Relaxed structures: Pb4CdS5

In Pb4CdS5, every Cd atom was replaced by Zn or Hg. Each began in the structure of Pb4CdS5, and the atoms and the lattice relaxed within its symmetry.

Pb4CdS5 (I4), relaxed in r2SCAN+rVV10+SOC (our DFT code):
{"group": "I4", "cell": {"a": 9.209, "c": 5.893}, "sites": [["Cd", "2a", 0, 0, 0.4842], ["Pb", "8c", 0.1024, 0.297, 0.9996], ["S", "2a", 0, 0, 0.0123], ["S", "8c", 0.0985, 0.2771, 0.5094]]}

Pb4CdS5 (I4), relaxed in LDA (SIESTA):
{"group": "I4", "cell": {"a": 9.116, "c": 5.826}, "sites": [["Cd", "2a", 0, 0, 0.4893], ["Pb", "8c", 0.0983, 0.2985, 0.0028], ["S", "2a", 0, 0, 0.0091], ["S", "8c", 0.0965, 0.2782, 0.5058]]}

Pb4ZnS5 (I4), unstable to distortion according to a learned potential, relaxed in r2SCAN+rVV10+SOC (our DFT code):
{"group": "I4", "cell": {"a": 9.082, "c": 5.933}, "sites": [["Pb", "8c", 0.1013, 0.2984, 0.9909], ["S", "2a", 0, 0, 0.0465], ["S", "8c", 0.0985, 0.2579, 0.5186], ["Zn", "2a", 0, 0, 0.4483]]}

Pb4ZnS5 (I4), unstable to distortion according to a learned potential, relaxed in LDA (SIESTA):
{"group": "I4", "cell": {"a": 8.993, "c": 5.843}, "sites": [["Pb", "8c", 0.0963, 0.3001, 0.0004], ["S", "2a", 0, 0, 0.0393], ["S", "8c", 0.095, 0.2615, 0.5108], ["Zn", "2a", 0, 0, 0.4484]]}

Pb4HgS5 (I4), unstable to distortion according to a learned potential, relaxed in PBEsol (our DFT code):
{"group": "I4", "cell": {"a": 9.16, "c": 5.891}, "sites": [["Hg", "2a", 0, 0, 0.4704], ["Pb", "8c", 0.0993, 0.2979, 0.0014], ["S", "2a", 0, 0, 0.0102], ["S", "8c", 0.0974, 0.2828, 0.5116]]}

Pb4HgS5 (I4), unstable to distortion according to a learned potential, relaxed in r2SCAN (our DFT code):
{"group": "I4", "cell": {"a": 9.271, "c": 5.995}, "sites": [["Hg", "2a", 0, 0, 0.4632], ["Pb", "8c", 0.1015, 0.2971, 0.9961], ["S", "2a", 0, 0, 0.0154], ["S", "8c", 0.0987, 0.2818, 0.5174]]}

Pb4HgS5 (I4), unstable to distortion according to a learned potential, relaxed in r2SCAN+rVV10+SOC (our DFT code):
{"group": "I4", "cell": {"a": 9.2, "c": 5.949}, "sites": [["Hg", "2a", 0, 0, 0.4623], ["Pb", "8c", 0.1009, 0.2975, 0.9951], ["S", "2a", 0, 0, 0.0141], ["S", "8c", 0.0988, 0.2803, 0.5189]]}

Pb4ZnS5 (I4), held on the lattice of Pb4CdS5, relaxed in r2SCAN+rVV10+SOC (our DFT code):
{"group": "I4", "cell": {"a": 9.208, "c": 5.897}, "sites": [["Pb", "8c", 0.1042, 0.2969, 0.9926], ["S", "2a", 0, 0, 0.044], ["S", "8c", 0.099, 0.2561, 0.5176], ["Zn", "2a", 0, 0, 0.448]]}

Pb4ZnS5 (I4), held on the lattice of Pb4CdS5, relaxed in LDA (SIESTA):
{"group": "I4", "cell": {"a": 9.115, "c": 5.826}, "sites": [["Pb", "8c", 0.0991, 0.2988, 0.0015], ["S", "2a", 0, 0, 0.038], ["S", "8c", 0.0945, 0.2607, 0.5101], ["Zn", "2a", 0, 0, 0.4483]]}
